Relaxed structures: NiCuAl2

In NiCuAl2, every Cu atom was replaced by Ru or Rh. Each began in the structure of NiCuAl2, and the atoms and the lattice relaxed within its symmetry.

NiCuAl2 (P4/mmm), relaxed in PBEsol (our DFT code):
{"group": "P4/mmm", "cell": {"a": 2.894, "c": 5.85}, "sites": [["Al", "2h", 0.5, 0.5, 0.2394], ["Cu", "1b", 0, 0, 0.5], ["Ni", "1a", 0, 0, 0]]}

NiCuAl2 (P4/mmm), relaxed in BLYP (VASP):
{"group": "P4/mmm", "cell": {"a": 2.962, "c": 6.001}, "sites": [["Al", "2h", 0.5, 0.5, 0.237], ["Cu", "1b", 0, 0, 0.5], ["Ni", "1a", 0, 0, 0]]}

NiCuAl2 (P4/mmm), relaxed in r2SCAN (our DFT code):
{"group": "P4/mmm", "cell": {"a": 2.896, "c": 5.855}, "sites": [["Al", "2h", 0.5, 0.5, 0.2392], ["Cu", "1b", 0, 0, 0.5], ["Ni", "1a", 0, 0, 0]]}

NiCuAl2 (P4/mmm), relaxed in revPBE (SIESTA):
{"group": "P4/mmm", "cell": {"a": 2.938, "c": 5.928}, "sites": [["Al", "2h", 0.5, 0.5, 0.2388], ["Cu", "1b", 0, 0, 0.5], ["Ni", "1a", 0, 0, 0]]}

NiRhAl2 (P4/mmm), relaxed in BLYP (VASP):
{"group": "P4/mmm", "cell": {"a": 2.999, "c": 5.925}, "sites": [["Al", "2h", 0.5, 0.5, 0.2393], ["Ni", "1a", 0, 0, 0], ["Rh", "1b", 0, 0, 0.5]]}

NiRhAl2 (P4/mmm), relaxed in revPBE (SIESTA):
{"group": "P4/mmm", "cell": {"a": 2.972, "c": 5.888}, "sites": [["Al", "2h", 0.5, 0.5, 0.2392], ["Ni", "1a", 0, 0, 0], ["Rh", "1b", 0, 0, 0.5]]}
